Relaxed structures: GaAs

Biaxial strain was applied to GaAs in the (001) plane. Positive strain is tensile. The atoms and the rest of the lattice relaxed, so that the only stress is the imposed one.

GaAs (F-43m), +3% biaxial strain in the (001) plane, other dimensions held, relaxed in PBEsol (VASP):
{"group": "I-4m2", "cell": {"a": 4.123, "c": 5.661}, "sites": [["As", "2d", 0, 0.5, 0.75], ["Ga", "2a", 0, 0, 0]]}
